Relaxed structures: Rb2KScF6

In Rb2KScF6, every K atom was replaced by Na or Cs. Each began in the structure of Rb2KScF6, and the atoms and the lattice relaxed within its symmetry.

Rb2KScF6 (I4/m), relaxed in r2SCAN (VASP):
{"group": "I4/m", "cell": {"a": 6.297, "c": 9.163}, "sites": [["F", "4e", 0, 0, 0.2216], ["F", "8h", 0.1617, 0.2776, 0], ["K", "2b", 0, 0, 0.5], ["Rb", "4d", 0, 0.5, 0.25], ["Sc", "2a", 0, 0, 0]]}

Rb2KScF6 (I4/m), relaxed in PBEsol (GPAW):
{"group": "I4/m", "cell": {"a": 6.279, "c": 9.127}, "sites": [["F", "4e", 0, 0, 0.2214], ["F", "8h", 0.1594, 0.2785, 0], ["K", "2b", 0, 0, 0.5], ["Rb", "4d", 0, 0.5, 0.25], ["Sc", "2a", 0, 0, 0]]}

Rb2KScF6 (I4/m), relaxed in LDA (SIESTA):
{"group": "I4/m", "cell": {"a": 6.099, "c": 8.959}, "sites": [["F", "4e", 0, 0, 0.2233], ["F", "8h", 0.156, 0.2864, 0], ["K", "2b", 0, 0, 0.5], ["Rb", "4d", 0, 0.5, 0.25], ["Sc", "2a", 0, 0, 0]]}

Rb2NaScF6 (Fm-3m), relaxed in r2SCAN (VASP):
{"group": "Fm-3m", "cell": {"a": 8.564}, "sites": [["F", "24e", 0, 0, 0.2363], ["Na", "4b", 0, 0, 0.5], ["Rb", "8c", 0.25, 0.25, 0.25], ["Sc", "4a", 0, 0, 0]]}

Rb2NaScF6 (Fm-3m), relaxed in LDA (SIESTA):
{"group": "Fm-3m", "cell": {"a": 8.368}, "sites": [["F", "24e", 0, 0, 0.2376], ["Na", "4b", 0, 0, 0.5], ["Rb", "8c", 0.25, 0.25, 0.25], ["Sc", "4a", 0, 0, 0]]}

Rb2CsScF6 (I4/m), unstable to distortion according to a learned potential, relaxed in PBEsol (GPAW):
{"group": "I4/m", "cell": {"a": 6.484, "c": 9.613}, "sites": [["Cs", "2b", 0, 0, 0.5], ["F", "4e", 0, 0, 0.2105], ["F", "8h", 0.1106, 0.2907, 0], ["Rb", "4d", 0, 0.5, 0.25], ["Sc", "2a", 0, 0, 0]]}

Rb2CsScF6 (I4/m), unstable to distortion according to a learned potential, relaxed in LDA (SIESTA):
{"group": "I4/m", "cell": {"a": 6.267, "c": 9.467}, "sites": [["Cs", "2b", 0, 0, 0.5], ["F", "4e", 0, 0, 0.212], ["F", "8h", 0.104, 0.2998, 0], ["Rb", "4d", 0, 0.5, 0.25], ["Sc", "2a", 0, 0, 0]]}
